Na2LiBrI2 (Cmcm)

Na2LiBrI2 was derived from Na3BrI2 (I4/mmm) by replacing 33.3% of the Na by Li in an ordered pattern.

The geometry is from r2SCAN (our DFT code, 500 eV cutoff) under symmetry constraints. Single-point runs followed with G0W0@r2SCAN (VASP) and evGW0@PBEsol (VASP). Values from PBEsol (our DFT code) follow a separate relaxation.

Computing times, on virtual CPUs of a shared AMD EPYC server
Method | k-points | One run
r2SCAN (our DFT code) | 4×4×4 | 50 s on 1 CPU
PBEsol (our DFT code) | 4×4×4 | 35 s on 1 CPU
r2SCAN+D3(BJ) (our DFT code) | 4×4×4 | 51 s on 2 CPUs
HSE06 (VASP) | 2×2×2 | not given
G0W0@r2SCAN (VASP) | 3×3×3 | not given
evGW0@PBEsol (VASP) | 2×2×2 | not given
One run is the wall time to compute the 12-atom cell from scratch, at fixed geometry with those k-points, plus any analysis of its bands, orbitals and charges, which differs between methods.

The G0W0@r2SCAN gap is rough, as its basis and k-mesh aren't fully converged. The evGW0@PBEsol gap is rough, as its basis and k-mesh aren't fully converged. Spin-orbit coupling is left out of the properties listed below, though the crystal holds I. The formation energy's elemental references include the Br2 molecule and the I2 molecule.

Orthorhombic, Cmcm (No. 63), with a = 6.176 Å, b = 18.480 Å, c = 6.174 Å
Na 4c (0, 0.2476, 3/4), 4c (0, 0.4076, 1/4)
Li 4c (0, 0.0958, 1/4)
Br 4c (0, 0.2422, 1/4)
I 4c (0, 0.0796, 3/4), 4c (0, 0.5854, 1/4)

Li has 1 Br at 2.71 and 5 I at 3.09 to 3.24 Å.

At 0 K, r2SCAN finds no imaginary vibration at the zone centre.

Property | Method and value
Band gap (eV) | r2SCAN gives 4.57, G0W0@r2SCAN gives 6.15, PBEsol gives 3.70, evGW0@PBEsol gives 5.84
Formation energy (eV/atom) | r2SCAN gives −1.644, PBEsol gives −1.474
Volume per atom (Å³) | r2SCAN gives 29.36, PBEsol gives 28.36
Mean static permittivity | r2SCAN gives 16.2, PBEsol gives 13.3
Bulk modulus (GPa) | PBEsol gives 19
Harmonic-mean electron mass (m_e) | r2SCAN gives 0.312, PBEsol gives 0.287

In r2SCAN the gap is direct in this ordered cell; the valence edge is mainly I p.